Computed properties of MnV4Al3 (P4/mmm)

This crystal was built from MnFe4Al3 (P4/mmm) by replacing Fe by V.

Method
PBEsol: plane-wave DFT (VASP), gave the structure
HSE06: hybrid DFT (our DFT code), at the PBEsol geometry
PET-OMat-S: machine-learned potential, relaxed for itself

Computing times, on virtual CPUs of a shared AMD EPYC server
Method | k-points | One run
PBEsol (VASP) | 12×12×3 | not given
TM (VASP) | 12×12×3 | not given
MS2 (GPAW) | 12×12×3 | 3.8 min on 4 CPUs
HSE06 (our DFT code) | 10×10×3 | not given
PET-OMat-S | n/a | under 1 s on 1 CPU
PBEsol+DMFT (w2dynamics) | 12×12×2 | not given
One run is the wall time to compute the 8-atom cell from scratch, at fixed geometry with those k-points, plus any analysis of its bands, orbitals and charges, which differs between methods. DMFT's k-points and times are for primitive cells, which can have fewer atoms, and one run covers its bands and all the iterations of its loop.

The cell's proportions changed by 31% as it relaxed. The properties listed below are for a state with no moment on Mn. The formation energy's elemental references include antiferromagnetic fcc Mn. HSE06 tends to make a metal's bands too wide and its moments too large, so a GGA is often nearer to measurement. The density of states is a broadened average over interpolated bands, and can be 20% or more from the value at the Fermi level itself.

Properties
Property | Method and value
Formation energy (eV/atom) | PBEsol gives −0.165, PET-OMat-S gives −0.164
Volume per atom (Å³) | PBEsol gives 13.45, PET-OMat-S gives 13.89
Bulk modulus (GPa) | PET-OMat-S gives 146
Density of states at E_F (states/eV per atom) | PBEsol gives 0.89, HSE06 gives 0.52
Shear modulus (GPa) | PET-OMat-S gives 52
Debye temperature from elasticity (K) | PET-OMat-S gives 444

It has no band gap in PBEsol, and the states at the Fermi level are mainly V d. It has none in HSE06 either. r2SCAN in our DFT code has no result, as it relaxes the parent to another structure. Dynamical mean-field theory (PBEsol+DMFT in w2dynamics; U = 6 eV and J = 0.76 eV on Mn d; U = 4.9 eV and J = 0.64 eV on V d) describes the paramagnet at 600 K. Such results depend on U and J. The paramagnet is a Fermi liquid. It has a mass enhancement of 1.3 and no large unscreened d moment.

Stability
At 0 K, PBEsol in our DFT code finds no imaginary vibration at the zone centre.

Structure
The crystal is tetragonal (P4/mmm). Its primitive cell in extended XYZ format, in Å:
8
Lattice="0 1.9281 -1.9281 0 1.9281 1.9281 14.4733 0 0" pbc="T T T"
Al 7.237 0 0
Al 3.366 0 0
Al 11.107 0 0
Mn 0 0 0
V 1.448 1.928 0
V 13.025 1.928 0
V 5.322 1.928 0
V 9.151 1.928 0